Relaxed structures: Ag2Cu3

Films of Ag2Cu3 with (10-11) faces were cut to different thicknesses. Each has the bulk's composition, and bare surfaces. The in-plane lattice was held at the bulk's, and all atoms relaxed.

Ag2Cu3 (R-3m), relaxed in r2SCAN+D4:
{"group": "R-3m", "cell": {"a": 2.721, "c": 32.242}, "sites": [["Ag", "6c", 0, 0, 0.2052], ["Cu", "3a", 0, 0, 0], ["Cu", "6c", 0, 0, 0.3931]]}

The (10-11) surface of Ag2Cu3 (R-3m), 4.7 Å film, relaxed in r2SCAN:
10
Lattice="2.7338 0 0 -1.3669 10.8282 0 0 0 17.1883" pbc="T T F"
Cu 1.367 8.955 6.815
Ag 0 4.023 7.046
Ag 1.367 6.443 7.567
Cu 0 10.809 7.584
Cu 0 1.838 8.427
Cu 0 8.472 8.761
Ag 1.367 3.867 9.622
Cu 1.367 10.329 9.605
Ag 0 6.287 10.142
Cu 1.367 1.355 10.373

The (10-11) surface of Ag2Cu3 (R-3m), 4.7 Å film, relaxed in PBEsol:
10
Lattice="2.7134 0 0 -1.3567 10.7422 0 0 0 17.1883" pbc="T T F"
Cu 1.357 8.836 6.83
Ag 0 3.997 7.02
Ag 1.357 6.367 7.647
Cu 0 10.699 7.577
Cu 0 1.826 8.395
Cu 0 8.403 8.793
Ag 1.357 3.861 9.541
Cu 1.357 10.272 9.611
Ag 0 6.231 10.169
Cu 1.357 1.392 10.358

The (10-11) surface of Ag2Cu3 (R-3m), 4.7 Å film, relaxed in r2SCAN+D4:
10
Lattice="2.721 0 0 -1.3605 10.7758 0 0 0 17.1883" pbc="T T F"
Cu 1.36 8.901 6.79
Ag 0 3.982 7.041
Ag 1.36 6.4 7.569
Cu 0 10.752 7.575
Cu 0 1.821 8.443
Cu 0 8.439 8.745
Ag 1.36 3.86 9.619
Cu 1.36 10.284 9.613
Ag 0 6.279 10.147
Cu 1.36 1.359 10.398

The (10-11) surface of Ag2Cu3 (R-3m), 7.0 Å film, relaxed in r2SCAN:
15
Lattice="2.7338 0 0 -1.3669 10.8282 0 0 0 19.5319" pbc="T T F"
Ag 0 3.97 6.795
Cu 1.367 8.885 6.979
Ag 1.367 6.386 7.677
Cu 0 10.751 7.704
Cu 0 1.803 8.425
Cu 0 8.487 8.96
Ag 1.367 3.934 9.256
Cu 1.367 10.483 9.766
Ag 0 6.204 10.275
Cu 1.367 1.65 10.572
Cu 1.367 8.334 11.107
Cu 0 10.214 11.828
Ag 0 3.752 11.855
Cu 0 1.252 12.553
Ag 1.367 6.167 12.737

The (10-11) surface of Ag2Cu3 (R-3m), 7.0 Å film, relaxed in PBEsol:
15
Lattice="2.7134 0 0 -1.3567 10.7422 0 0 0 19.5319" pbc="T T F"
Ag 0 3.949 6.833
Cu 1.357 8.793 6.967
Ag 1.357 6.325 7.708
Cu 0 10.656 7.702
Cu 0 1.793 8.43
Cu 0 8.411 8.953
Ag 1.357 3.904 9.265
Cu 1.357 10.4 9.766
Ag 0 6.152 10.267
Cu 1.357 1.646 10.579
Cu 1.357 8.264 11.102
Ag 0 3.731 11.824
Cu 0 10.143 11.83
Cu 0 1.264 12.565
Ag 1.357 6.108 12.699

The (10-11) surface of Ag2Cu3 (R-3m), 7.0 Å film, relaxed in r2SCAN+D4:
15
Lattice="2.721 0 0 -1.3605 10.7758 0 0 0 19.5319" pbc="T T F"
Ag 0 3.929 6.797
Cu 1.36 8.831 6.969
Ag 1.36 6.343 7.677
Cu 0 10.694 7.7
Cu 0 1.79 8.432
Cu 0 8.442 8.953
Ag 1.36 3.914 9.26
Cu 1.36 10.432 9.766
Ag 0 6.174 10.272
Cu 1.36 1.646 10.579
Cu 1.36 8.298 11.1
Cu 0 10.17 11.832
Ag 0 3.745 11.855
Cu 0 1.258 12.563
Ag 1.36 6.159 12.735

The (10-11) surface of Ag2Cu3 (R-3m), 9.4 Å film, relaxed in r2SCAN:
20
Lattice="2.7338 0 0 -1.3669 10.8282 0 0 0 21.8756" pbc="T T F"
Ag 0 3.957 6.75
Cu 1.367 8.899 7.026
Ag 1.367 6.398 7.63
Cu 0 10.744 7.808
Cu 0 1.795 8.504
Cu 0 8.521 9.021
Ag 1.367 3.94 9.182
Cu 1.367 10.481 9.882
Ag 0 6.231 10.219
Cu 1.367 1.607 10.664
Cu 1.367 8.357 11.212
Ag 0 3.734 11.657
Cu 0 10.312 11.994
Ag 1.367 6.025 12.693
Cu 0 1.444 12.854
Cu 0 8.169 13.371
Cu 1.367 10.049 14.068
Ag 1.367 3.567 14.246
Cu 1.367 1.066 14.849
Ag 0 6.008 15.125

The (10-11) surface of Ag2Cu3 (R-3m), 9.4 Å film, relaxed in PBEsol:
20
Lattice="2.7134 0 0 -1.3567 10.7422 0 0 0 21.8756" pbc="T T F"
Ag 0 3.94 6.799
Cu 1.357 8.808 7.017
Ag 1.357 6.338 7.673
Cu 0 10.651 7.805
Cu 0 1.786 8.508
Cu 0 8.439 9.015
Ag 1.357 3.908 9.206
Cu 1.357 10.397 9.881
Ag 0 6.174 10.223
Cu 1.357 1.605 10.672
Cu 1.357 8.281 11.204
Ag 0 3.712 11.653
Cu 0 10.231 11.994
Ag 1.357 5.978 12.67
Cu 0 1.446 12.861
Cu 0 8.1 13.368
Cu 1.357 9.977 14.07
Ag 1.357 3.548 14.202
Cu 1.357 1.077 14.859
Ag 0 5.945 15.076

The (10-11) surface of Ag2Cu3 (R-3m), 9.4 Å film, relaxed in r2SCAN+D4:
20
Lattice="2.721 0 0 -1.3605 10.7758 0 0 0 21.8756" pbc="T T F"
Ag 0 3.914 6.761
Cu 1.36 8.846 7.022
Ag 1.36 6.355 7.636
Cu 0 10.689 7.807
Cu 0 1.783 8.514
Cu 0 8.476 9.021
Ag 1.36 3.92 9.192
Cu 1.36 10.429 9.883
Ag 0 6.199 10.218
Cu 1.36 1.601 10.67
Cu 1.36 8.315 11.205
Ag 0 3.717 11.657
Cu 0 10.263 11.992
Ag 1.36 5.997 12.683
Cu 0 1.44 12.855
Cu 0 8.133 13.361
Cu 1.36 10.003 14.068
Ag 1.36 3.561 14.24
Cu 1.36 1.07 14.853
Ag 0 6.002 15.115
